Relaxed structures: Cd3HgSTe3

Hydrostatic pressure was applied to Cd3HgSTe3. The atoms and the lattice relaxed at each pressure.

Cd3HgSTe3 (Pm), relaxed in HSE06 (our DFT code):
{"group": "Pm", "cell": {"a": 7.395, "b": 4.516, "c": 7.835, "beta": 90.09}, "sites": [["Cd", "1a", 0.0072, 0, 0.8345], ["Cd", "1a", 0.512, 0, 0.188], ["Cd", "1b", 0.514, 0.5, 0.6442], ["Hg", "1b", 0.9682, 0.5, 0.3324], ["S", "1b", 0.6185, 0.5, 0.3305], ["Te", "1a", 0.1246, 0, 0.175], ["Te", "1a", 0.6256, 0, 0.837], ["Te", "1b", 0.1299, 0.5, 0.6585]]}

Cd3HgSTe3 (Pm), relaxed in PBEsol (our DFT code):
{"group": "Pm", "cell": {"a": 7.323, "b": 4.47, "c": 7.744, "beta": 90.12}, "sites": [["Cd", "1a", 0.008, 0, 0.8349], ["Cd", "1a", 0.5119, 0, 0.1879], ["Cd", "1b", 0.5144, 0.5, 0.6441], ["Hg", "1b", 0.9659, 0.5, 0.3323], ["S", "1b", 0.6169, 0.5, 0.3296], ["Te", "1a", 0.1256, 0, 0.1754], ["Te", "1a", 0.6264, 0, 0.8372], ["Te", "1b", 0.1309, 0.5, 0.6586]]}

Cd3HgSTe3 (Pm), relaxed in r2SCAN (our DFT code):
{"group": "Pm", "cell": {"a": 7.397, "b": 4.515, "c": 7.822, "beta": 90.1}, "sites": [["Cd", "1a", 0.0074, 0, 0.8347], ["Cd", "1a", 0.5124, 0, 0.1881], ["Cd", "1b", 0.5142, 0.5, 0.6441], ["Hg", "1b", 0.9668, 0.5, 0.3324], ["S", "1b", 0.6169, 0.5, 0.3298], ["Te", "1a", 0.1256, 0, 0.1751], ["Te", "1a", 0.6261, 0, 0.837], ["Te", "1b", 0.1306, 0.5, 0.6589]]}

Cd3HgSTe3 (Pm), relaxed in r2SCANh (VASP):
{"group": "Pm", "cell": {"a": 7.374, "b": 4.507, "c": 7.81, "beta": 90.1}, "sites": [["Cd", "1a", 0.0073, 0, 0.8344], ["Cd", "1a", 0.512, 0, 0.1882], ["Cd", "1b", 0.5144, 0.5, 0.6445], ["Hg", "1b", 0.968, 0.5, 0.3322], ["S", "1b", 0.6175, 0.5, 0.3299], ["Te", "1a", 0.1249, 0, 0.175], ["Te", "1a", 0.6257, 0, 0.8372], ["Te", "1b", 0.1303, 0.5, 0.6587]]}

Cd3HgSTe3 (Pm), at 1.5 GPa, relaxed in HSE06 (our DFT code):
{"group": "Pm", "cell": {"a": 7.319, "b": 4.466, "c": 7.75, "beta": 90.11}, "sites": [["Cd", "1a", 0.0076, 0, 0.8347], ["Cd", "1a", 0.5121, 0, 0.1883], ["Cd", "1b", 0.5144, 0.5, 0.6443], ["Hg", "1b", 0.9667, 0.5, 0.3318], ["S", "1b", 0.6176, 0.5, 0.3299], ["Te", "1a", 0.1254, 0, 0.1753], ["Te", "1a", 0.6257, 0, 0.8378], ["Te", "1b", 0.1305, 0.5, 0.6579]]}

Cd3HgSTe3 (Pm), at 1.5 GPa, relaxed in PBEsol (our DFT code):
{"group": "Pm", "cell": {"a": 7.252, "b": 4.422, "c": 7.66, "beta": 90.15}, "sites": [["Cd", "1a", 0.0088, 0, 0.8351], ["Cd", "1a", 0.512, 0, 0.1881], ["Cd", "1b", 0.5149, 0.5, 0.6443], ["Hg", "1b", 0.9639, 0.5, 0.3316], ["S", "1b", 0.6157, 0.5, 0.329], ["Te", "1a", 0.1264, 0, 0.1761], ["Te", "1a", 0.6269, 0, 0.8379], ["Te", "1b", 0.1315, 0.5, 0.6579]]}

Cd3HgSTe3 (Pm), at 1.5 GPa, relaxed in r2SCAN (our DFT code):
{"group": "Pm", "cell": {"a": 7.324, "b": 4.466, "c": 7.736, "beta": 90.12}, "sites": [["Cd", "1a", 0.0081, 0, 0.8349], ["Cd", "1a", 0.5124, 0, 0.1884], ["Cd", "1b", 0.5146, 0.5, 0.6443], ["Hg", "1b", 0.965, 0.5, 0.3316], ["S", "1b", 0.616, 0.5, 0.3293], ["Te", "1a", 0.1264, 0, 0.1756], ["Te", "1a", 0.6265, 0, 0.8376], ["Te", "1b", 0.1311, 0.5, 0.6582]]}

Cd3HgSTe3 (Pm), at 1.5 GPa, relaxed in r2SCANh (VASP):
{"group": "Pm", "cell": {"a": 7.303, "b": 4.461, "c": 7.727, "beta": 90.12}, "sites": [["Cd", "1a", 0.0076, 0, 0.8347], ["Cd", "1a", 0.512, 0, 0.1885], ["Cd", "1b", 0.5149, 0.5, 0.6444], ["Hg", "1b", 0.9665, 0.5, 0.3318], ["S", "1b", 0.6168, 0.5, 0.3292], ["Te", "1a", 0.1256, 0, 0.1754], ["Te", "1a", 0.6257, 0, 0.8377], ["Te", "1b", 0.1309, 0.5, 0.6583]]}

Cd3HgSTe3 (Pm), at 3 GPa, relaxed in HSE06 (our DFT code):
{"group": "Pm", "cell": {"a": 7.255, "b": 4.422, "c": 7.674, "beta": 90.14}, "sites": [["Cd", "1a", 0.0083, 0, 0.8349], ["Cd", "1a", 0.5121, 0, 0.1886], ["Cd", "1b", 0.5148, 0.5, 0.6445], ["Hg", "1b", 0.9649, 0.5, 0.3312], ["S", "1b", 0.6166, 0.5, 0.3294], ["Te", "1a", 0.1261, 0, 0.1757], ["Te", "1a", 0.6261, 0, 0.8384], ["Te", "1b", 0.131, 0.5, 0.6573]]}

Cd3HgSTe3 (Pm), at 3 GPa, relaxed in PBEsol (our DFT code):
{"group": "Pm", "cell": {"a": 7.193, "b": 4.381, "c": 7.584, "beta": 90.19}, "sites": [["Cd", "1a", 0.0097, 0, 0.8355], ["Cd", "1a", 0.5121, 0, 0.1881], ["Cd", "1b", 0.5152, 0.5, 0.6446], ["Hg", "1b", 0.9618, 0.5, 0.3309], ["S", "1b", 0.6144, 0.5, 0.3285], ["Te", "1a", 0.1271, 0, 0.177], ["Te", "1a", 0.6276, 0, 0.8383], ["Te", "1b", 0.1321, 0.5, 0.6572]]}

Cd3HgSTe3 (Pm), at 3 GPa, relaxed in r2SCAN (our DFT code):
{"group": "Pm", "cell": {"a": 7.262, "b": 4.424, "c": 7.66, "beta": 90.16}, "sites": [["Cd", "1a", 0.0088, 0, 0.8352], ["Cd", "1a", 0.5125, 0, 0.1885], ["Cd", "1b", 0.5149, 0.5, 0.6446], ["Hg", "1b", 0.9631, 0.5, 0.331], ["S", "1b", 0.615, 0.5, 0.3288], ["Te", "1a", 0.1271, 0, 0.1763], ["Te", "1a", 0.627, 0, 0.8381], ["Te", "1b", 0.1316, 0.5, 0.6576]]}

Cd3HgSTe3 (Pm), at 3 GPa, relaxed in r2SCANh (VASP):
{"group": "Pm", "cell": {"a": 7.242, "b": 4.42, "c": 7.653, "beta": 90.15}, "sites": [["Cd", "1a", 0.0082, 0, 0.8349], ["Cd", "1a", 0.5119, 0, 0.1886], ["Cd", "1b", 0.5153, 0.5, 0.6446], ["Hg", "1b", 0.9648, 0.5, 0.3312], ["S", "1b", 0.6159, 0.5, 0.3287], ["Te", "1a", 0.1263, 0, 0.176], ["Te", "1a", 0.6262, 0, 0.8383], ["Te", "1b", 0.1315, 0.5, 0.6578]]}

Cd3HgSTe3 (Pm), at 6 GPa, relaxed in HSE06 (our DFT code):
{"group": "Pm", "cell": {"a": 7.15, "b": 4.35, "c": 7.544, "beta": 90.19}, "sites": [["Cd", "1a", 0.0097, 0, 0.835], ["Cd", "1a", 0.512, 0, 0.1891], ["Cd", "1b", 0.5156, 0.5, 0.6453], ["Hg", "1b", 0.9615, 0.5, 0.3296], ["S", "1b", 0.6145, 0.5, 0.3289], ["Te", "1a", 0.1273, 0, 0.1766], ["Te", "1a", 0.6272, 0, 0.8397], ["Te", "1b", 0.1321, 0.5, 0.6557]]}

Cd3HgSTe3 (Pm), at 6 GPa, relaxed in PBEsol (our DFT code):
{"group": "Pm", "cell": {"a": 7.097, "b": 4.315, "c": 7.447, "beta": 90.36}, "sites": [["Cd", "1a", 0.0126, 0, 0.837], ["Cd", "1a", 0.5123, 0, 0.1868], ["Cd", "1b", 0.5152, 0.5, 0.6449], ["Hg", "1b", 0.9569, 0.5, 0.3294], ["S", "1b", 0.6113, 0.5, 0.3271], ["Te", "1a", 0.1286, 0, 0.1803], ["Te", "1a", 0.6302, 0, 0.8381], ["Te", "1b", 0.1329, 0.5, 0.6563]]}

Cd3HgSTe3 (Pm), at 6 GPa, relaxed in r2SCAN (our DFT code):
{"group": "Pm", "cell": {"a": 7.161, "b": 4.354, "c": 7.524, "beta": 90.26}, "sites": [["Cd", "1a", 0.0112, 0, 0.8358], ["Cd", "1a", 0.5126, 0, 0.1882], ["Cd", "1b", 0.5151, 0.5, 0.6456], ["Hg", "1b", 0.9587, 0.5, 0.329], ["S", "1b", 0.6124, 0.5, 0.3282], ["Te", "1a", 0.1284, 0, 0.1783], ["Te", "1a", 0.629, 0, 0.8389], ["Te", "1b", 0.1325, 0.5, 0.656]]}

Cd3HgSTe3 (Pm), at 6 GPa, relaxed in r2SCANh (VASP):
{"group": "Pm", "cell": {"a": 7.142, "b": 4.351, "c": 7.527, "beta": 90.19}, "sites": [["Cd", "1a", 0.0099, 0, 0.8346], ["Cd", "1a", 0.5118, 0, 0.1893], ["Cd", "1b", 0.5159, 0.5, 0.646], ["Hg", "1b", 0.9613, 0.5, 0.3292], ["S", "1b", 0.6138, 0.5, 0.3286], ["Te", "1a", 0.1274, 0, 0.1766], ["Te", "1a", 0.6276, 0, 0.8397], ["Te", "1b", 0.1324, 0.5, 0.6559]]}
